Relaxed structures: Li3Tl

In Li3Tl, one Tl atom in 8 was replaced by Ge, Cd or Sn. All runs used one cell of 32 atoms, in which the atoms and the lattice relaxed.

Li3Tl (Fm-3m), relaxed in HISS:
{"group": "Fm-3m", "cell": {"a": 6.672}, "sites": [["Li", "4a", 0, 0, 0], ["Li", "8c", 0.25, 0.25, 0.25], ["Tl", "4b", 0, 0, 0.5]]}

Ge substituting for Tl in Li3Tl (Fm-3m), 1 in 8, relaxed in r2SCAN:
{"group": "Fm-3m", "cell": {"a": 13.166}, "sites": [["Ge", "4b", 0, 0, 0.5], ["Li", "8c", 0.25, 0.25, 0.25], ["Li", "24e", 0, 0, 0.2538], ["Li", "32f", 0.1185, 0.1185, 0.3815], ["Li", "32f", 0.1248, 0.1248, 0.1248], ["Tl", "4a", 0, 0, 0], ["Tl", "24d", 0, 0.25, 0.25]]}

Ge substituting for Tl in Li3Tl (Fm-3m), 1 in 8, relaxed in PBEsol:
{"group": "Fm-3m", "cell": {"a": 13.065}, "sites": [["Ge", "4b", 0, 0, 0.5], ["Li", "8c", 0.25, 0.25, 0.25], ["Li", "24e", 0, 0, 0.2533], ["Li", "32f", 0.1188, 0.1188, 0.3812], ["Li", "32f", 0.1248, 0.1248, 0.1248], ["Tl", "4a", 0, 0, 0], ["Tl", "24d", 0, 0.25, 0.25]]}

Ge substituting for Tl in Li3Tl (Fm-3m), 1 in 8, relaxed in HISS:
{"group": "Fm-3m", "cell": {"a": 13.223}, "sites": [["Ge", "4b", 0, 0, 0.5], ["Li", "8c", 0.25, 0.25, 0.25], ["Li", "24e", 0, 0, 0.2553], ["Li", "32f", 0.1177, 0.1177, 0.3823], ["Li", "32f", 0.1246, 0.1246, 0.1246], ["Tl", "4a", 0, 0, 0], ["Tl", "24d", 0, 0.25, 0.25]]}

Ge substituting for Tl in Li3Tl (Fm-3m), 1 in 8, relaxed in HSE06:
{"group": "Fm-3m", "cell": {"a": 13.184}, "sites": [["Ge", "4b", 0, 0, 0.5], ["Li", "8c", 0.25, 0.25, 0.25], ["Li", "24e", 0, 0, 0.2549], ["Li", "32f", 0.118, 0.118, 0.382], ["Li", "32f", 0.1246, 0.1246, 0.1246], ["Tl", "4a", 0, 0, 0], ["Tl", "24d", 0, 0.25, 0.25]]}

Cd substituting for Tl in Li3Tl (Fm-3m), 1 in 8, relaxed in r2SCAN:
{"group": "Fm-3m", "cell": {"a": 13.281}, "sites": [["Cd", "4b", 0, 0, 0.5], ["Li", "8c", 0.25, 0.25, 0.25], ["Li", "24e", 0, 0, 0.2472], ["Li", "32f", 0.1253, 0.1253, 0.1253], ["Li", "32f", 0.1263, 0.1263, 0.3737], ["Tl", "4a", 0, 0, 0], ["Tl", "24d", 0, 0.25, 0.25]]}

Cd substituting for Tl in Li3Tl (Fm-3m), 1 in 8, relaxed in PBEsol:
{"group": "Fm-3m", "cell": {"a": 13.17}, "sites": [["Cd", "4b", 0, 0, 0.5], ["Li", "8c", 0.25, 0.25, 0.25], ["Li", "24e", 0, 0, 0.2474], ["Li", "32f", 0.1252, 0.1252, 0.1252], ["Li", "32f", 0.1258, 0.1258, 0.3742], ["Tl", "4a", 0, 0, 0], ["Tl", "24d", 0, 0.25, 0.25]]}

Cd substituting for Tl in Li3Tl (Fm-3m), 1 in 8, relaxed in HISS:
{"group": "Fm-3m", "cell": {"a": 13.354}, "sites": [["Cd", "4b", 0, 0, 0.5], ["Li", "8c", 0.25, 0.25, 0.25], ["Li", "24e", 0, 0, 0.2463], ["Li", "32f", 0.1254, 0.1254, 0.1254], ["Li", "32f", 0.127, 0.127, 0.373], ["Tl", "4a", 0, 0, 0], ["Tl", "24d", 0, 0.25, 0.25]]}

Cd substituting for Tl in Li3Tl (Fm-3m), 1 in 8, relaxed in HSE06:
{"group": "Fm-3m", "cell": {"a": 13.309}, "sites": [["Cd", "4b", 0, 0, 0.5], ["Li", "8c", 0.25, 0.25, 0.25], ["Li", "24e", 0, 0, 0.2465], ["Li", "32f", 0.1253, 0.1253, 0.1253], ["Li", "32f", 0.1268, 0.1268, 0.3732], ["Tl", "4a", 0, 0, 0], ["Tl", "24d", 0, 0.25, 0.25]]}

Sn substituting for Tl in Li3Tl (Fm-3m), 1 in 8, relaxed in r2SCAN (doubtful):
{"group": "Fm-3m", "cell": {"a": 13.26}, "sites": [["Li", "8c", 0.25, 0.25, 0.25], ["Li", "24e", 0, 0, 0.256], ["Li", "32f", 0.1237, 0.1237, 0.3763], ["Li", "32f", 0.1246, 0.1246, 0.1246], ["Sn", "4b", 0, 0, 0.5], ["Tl", "4a", 0, 0, 0], ["Tl", "24d", 0, 0.25, 0.25]]}

Sn substituting for Tl in Li3Tl (Fm-3m), 1 in 8, relaxed in PBEsol:
{"group": "Fm-3m", "cell": {"a": 13.152}, "sites": [["Li", "8c", 0.25, 0.25, 0.25], ["Li", "24e", 0, 0, 0.2553], ["Li", "32f", 0.1238, 0.1238, 0.3762], ["Li", "32f", 0.1247, 0.1247, 0.1247], ["Sn", "4b", 0, 0, 0.5], ["Tl", "4a", 0, 0, 0], ["Tl", "24d", 0, 0.25, 0.25]]}

Sn substituting for Tl in Li3Tl (Fm-3m), 1 in 8, relaxed in HISS:
{"group": "Fm-3m", "cell": {"a": 13.316}, "sites": [["Li", "8c", 0.25, 0.25, 0.25], ["Li", "24e", 0, 0, 0.2572], ["Li", "32f", 0.123, 0.123, 0.377], ["Li", "32f", 0.1246, 0.1246, 0.1246], ["Sn", "4b", 0, 0, 0.5], ["Tl", "4a", 0, 0, 0], ["Tl", "24d", 0, 0.25, 0.25]]}

Sn substituting for Tl in Li3Tl (Fm-3m), 1 in 8, relaxed in HSE06:
{"group": "Fm-3m", "cell": {"a": 13.275}, "sites": [["Li", "8c", 0.25, 0.25, 0.25], ["Li", "24e", 0, 0, 0.2569], ["Li", "32f", 0.1231, 0.1231, 0.3769], ["Li", "32f", 0.1246, 0.1246, 0.1246], ["Sn", "4b", 0, 0, 0.5], ["Tl", "4a", 0, 0, 0], ["Tl", "24d", 0, 0.25, 0.25]]}
